Relaxed structures: LaPb2NbO6

In LaPb2NbO6, every Pb atom was replaced by Ge or Ba. Each began in the structure of LaPb2NbO6, and the atoms and the lattice relaxed within its symmetry.

LaBa2NbO6 (Amm2), unstable to distortion according to a learned potential, relaxed in PBE (VASP):
{"group": "Amm2", "cell": {"a": 8.352, "b": 6.533, "c": 6.755}, "sites": [["Ba", "4c", 0.2548, 0, 0.9604], ["La", "2b", 0.5, 0, 0.5108], ["Nb", "2a", 0, 0, 0.4616], ["O", "4c", 0.2093, 0, 0.57], ["O", "4d", 0, 0.2251, 0.2949], ["O", "4e", 0.5, 0.2266, 0.7955]]}

LaBa2NbO6 (Amm2), held on the lattice of LaPb2NbO6, relaxed in PBE (VASP):
{"group": "Amm2", "cell": {"a": 8.045, "b": 6.575, "c": 7.062}, "sites": [["Ba", "4c", 0.2538, 0, 0.9495], ["La", "2b", 0.5, 0, 0.5072], ["Nb", "2a", 0, 0, 0.4577], ["O", "4c", 0.2086, 0, 0.576], ["O", "4d", 0, 0.2265, 0.3028], ["O", "4e", 0.5, 0.2292, 0.7962]]}
